Relaxed structures: InSe

Sheets with different numbers of (001) layers were taken from layered InSe, stacked as in the bulk. Each sheet stands free in vacuum, and its atoms and in-plane lattice relaxed.

A sheet of InSe (C2/m), 4 layers, relaxed in PBE+D3(BJ) (GPAW):
16
Lattice="4.0766 0 0 -2.0383 5.7949 0 0 0 28.721" pbc="T T F"
Se 2.038 2.625 6.038
In 0 1.547 7.416
In 2.038 4.576 7.908
Se 0 3.505 9.288
Se 2.038 0.907 10.545
In 2.038 5.658 11.954
In 2.038 2.911 12.331
Se 0 1.866 13.739
Se 0 5.045 14.982
In 2.038 3.999 16.39
In 2.038 1.253 16.767
Se 0 0.208 18.176
Se 0 3.405 19.433
In 2.038 2.334 20.813
In 0 5.363 21.305
Se 2.038 4.285 22.683
